Relaxed structures: Zn4HgSeTe4

Biaxial strain was applied to Zn4HgSeTe4 in the (001) plane. Positive strain is tensile. Indices refer to the conventional cell of the ordered crystal (P1). On the tetragonal axes of the simpler crystal in which Hg and Zn aren't told apart, (001) is of the type {110}. The atoms and the rest of the lattice relaxed, so that the only stress is the imposed one.

Zn4HgSeTe4 (P1), relaxed in HSE06 (VASP):
10
Lattice="-7.5003 -0.0008 -0.0009 4.9936 5.6059 0.0007 1.2494 -2.8189 -6.8654" pbc="T T T"
Zn 0.021 -0.01 -6.847
Te -2.467 0.454 -6.055
Zn -3.718 -1.793 -5.387
Te 1.262 -1.132 -4.786
Zn -2.615 2.28 -4.118
Se 2.507 2.709 -3.53
Zn 1.283 0.665 -2.821
Te -1.217 1.233 -2.113
Hg 2.517 4.415 -1.414
Te -0.112 5.102 -0.689

Zn4HgSeTe4 (P1), +0.8% biaxial strain in the (001) plane, relaxed in HSE06 (VASP):
10
Lattice="-7.5604 -0.0008 -0.0213 5.0336 5.6514 0.0215 1.2409 -2.8505 -6.8146" pbc="T T T"
Zn 0.001 -0.016 -6.797
Te -2.501 0.446 -6.017
Zn -3.764 -1.811 -5.359
Te 1.26 -1.152 -4.747
Zn -2.649 2.295 -4.091
Se 2.519 2.723 -3.493
Zn 1.285 0.67 -2.797
Te -1.23 1.236 -2.1
Hg 2.53 4.458 -1.39
Te -0.112 5.138 -0.678

Zn4HgSeTe4 (P1), +0.8% biaxial strain in the (001) plane, relaxed in PBEsol (VASP):
10
Lattice="-7.4755 -0.0003 -0.022 4.9767 5.5918 0.0226 1.2263 -2.8216 -6.7385" pbc="T T T"
Zn 0.004 -0.013 -6.718
Te -2.469 0.434 -5.939
Zn -3.724 -1.792 -5.298
Te 1.246 -1.14 -4.693
Zn -2.617 2.272 -4.049
Se 2.492 2.685 -3.46
Zn 1.266 0.662 -2.766
Te -1.215 1.234 -2.077
Hg 2.503 4.406 -1.379
Te -0.121 5.089 -0.669

Zn4HgSeTe4 (P1), +0.8% biaxial strain in the (001) plane, relaxed in r2SCAN (VASP):
10
Lattice="-7.5282 0.0003 -0.023 5.0113 5.6325 0.0238 1.2344 -2.8429 -6.7901" pbc="T T T"
Zn 0.004 -0.016 -6.768
Te -2.487 0.433 -5.982
Zn -3.755 -1.81 -5.339
Te 1.252 -1.148 -4.728
Zn -2.64 2.288 -4.08
Se 2.508 2.701 -3.493
Zn 1.279 0.669 -2.789
Te -1.22 1.249 -2.094
Hg 2.524 4.443 -1.383
Te -0.125 5.127 -0.674

Zn4HgSeTe4 (P1), +1.6% biaxial strain in the (001) plane, relaxed in HSE06 (VASP):
10
Lattice="-7.6204 -0.0008 -0.043 5.0736 5.6962 0.0434 1.2315 -2.8819 -6.7652" pbc="T T T"
Zn -0.02 -0.021 -6.748
Te -2.537 0.439 -5.979
Zn -3.811 -1.829 -5.333
Te 1.256 -1.171 -4.71
Zn -2.685 2.31 -4.066
Se 2.53 2.738 -3.456
Zn 1.288 0.675 -2.774
Te -1.243 1.239 -2.088
Hg 2.544 4.499 -1.364
Te -0.111 5.172 -0.667

Zn4HgSeTe4 (P1), +1.6% biaxial strain in the (001) plane, relaxed in PBEsol (VASP):
10
Lattice="-7.5348 -0.0003 -0.0461 5.0162 5.6362 0.0468 1.2147 -2.8536 -6.6859" pbc="T T T"
Zn -0.02 -0.02 -6.665
Te -2.506 0.426 -5.899
Zn -3.772 -1.811 -5.271
Te 1.242 -1.16 -4.653
Zn -2.653 2.287 -4.023
Se 2.502 2.699 -3.421
Zn 1.266 0.667 -2.741
Te -1.228 1.236 -2.064
Hg 2.516 4.446 -1.353
Te -0.121 5.123 -0.657

Zn4HgSeTe4 (P1), +1.6% biaxial strain in the (001) plane, relaxed in r2SCAN (VASP):
10
Lattice="-7.5879 0.0003 -0.0455 5.0511 5.6772 0.0466 1.2243 -2.8747 -6.7399" pbc="T T T"
Zn -0.019 -0.019 -6.721
Te -2.523 0.424 -5.944
Zn -3.803 -1.828 -5.31
Te 1.247 -1.167 -4.692
Zn -2.674 2.302 -4.055
Se 2.519 2.714 -3.455
Zn 1.28 0.672 -2.764
Te -1.233 1.252 -2.082
Hg 2.538 4.483 -1.357
Te -0.124 5.162 -0.661

Zn4HgSeTe4 (P1), +2.4% biaxial strain in the (001) plane, relaxed in HSE06 (VASP):
10
Lattice="-7.6803 -0.0008 -0.0653 5.1135 5.741 0.0659 1.2218 -2.9135 -6.7182" pbc="T T T"
Zn -0.04 -0.028 -6.7
Te -2.574 0.431 -5.945
Zn -3.856 -1.847 -5.31
Te 1.254 -1.189 -4.675
Zn -2.72 2.324 -4.042
Se 2.541 2.752 -3.421
Zn 1.29 0.679 -2.751
Te -1.256 1.243 -2.076
Hg 2.557 4.54 -1.339
Te -0.112 5.207 -0.656

Zn4HgSeTe4 (P1), +2.4% biaxial strain in the (001) plane, relaxed in PBEsol (VASP):
10
Lattice="-7.5942 -0.0003 -0.0718 5.0557 5.6805 0.0725 1.2019 -2.886 -6.6342" pbc="T T T"
Zn -0.044 -0.027 -6.612
Te -2.545 0.417 -5.861
Zn -3.82 -1.83 -5.245
Te 1.237 -1.179 -4.614
Zn -2.69 2.301 -3.998
Se 2.511 2.713 -3.381
Zn 1.267 0.67 -2.716
Te -1.242 1.24 -2.052
Hg 2.529 4.487 -1.326
Te -0.121 5.157 -0.644

Zn4HgSeTe4 (P1), +2.4% biaxial strain in the (001) plane, relaxed in r2SCAN (VASP):
10
Lattice="-7.6476 0.0003 -0.0698 5.0909 5.7219 0.0712 1.2129 -2.9071 -6.69" pbc="T T T"
Zn -0.042 -0.025 -6.671
Te -2.561 0.416 -5.908
Zn -3.849 -1.848 -5.285
Te 1.242 -1.186 -4.654
Zn -2.71 2.314 -4.03
Se 2.529 2.728 -3.416
Zn 1.282 0.675 -2.74
Te -1.246 1.256 -2.07
Hg 2.551 4.525 -1.33
Te -0.124 5.197 -0.649

Zn4HgSeTe4 (P1), +2.4% biaxial strain in the (001) plane, other dimensions held, relaxed in HSE06 (VASP):
10
Lattice="-7.6804 -0.0009 -0.0006 5.1135 5.7411 0.0007 1.2797 -2.887 -6.8655" pbc="T T T"
Zn 0.017 -0.005 -6.847
Te -2.524 0.46 -6.06
Zn -3.806 -1.83 -5.389
Te 1.293 -1.169 -4.786
Zn -2.684 2.335 -4.115
Se 2.569 2.77 -3.528
Zn 1.316 0.687 -2.826
Te -1.24 1.252 -2.114
Hg 2.569 4.545 -1.406
Te -0.107 5.212 -0.689

Zn4HgSeTe4 (P1), +2.4% biaxial strain in the (001) plane, other dimensions held, relaxed in PBEsol (VASP):
10
Lattice="-7.5942 -0.0003 0.0004 5.0557 5.6805 0.0002 1.2664 -2.8571 -6.7917" pbc="T T T"
Zn 0.019 -0.002 -6.771
Te -2.49 0.448 -5.983
Zn -3.766 -1.81 -5.328
Te 1.281 -1.156 -4.733
Zn -2.648 2.314 -4.074
Se 2.543 2.732 -3.497
Zn 1.296 0.679 -2.794
Te -1.224 1.249 -2.091
Hg 2.542 4.49 -1.4
Te -0.117 5.162 -0.68

Zn4HgSeTe4 (P1), +2.4% biaxial strain in the (001) plane, other dimensions held, relaxed in r2SCAN (VASP):
10
Lattice="-7.6476 0.0003 -0.0015 5.0909 5.7219 0.0024 1.2738 -2.8793 -6.842" pbc="T T T"
Zn 0.018 -0.002 -6.819
Te -2.509 0.446 -6.025
Zn -3.797 -1.829 -5.369
Te 1.286 -1.166 -4.768
Zn -2.672 2.327 -4.105
Se 2.559 2.746 -3.529
Zn 1.31 0.684 -2.819
Te -1.229 1.267 -2.108
Hg 2.563 4.531 -1.4
Te -0.122 5.201 -0.684
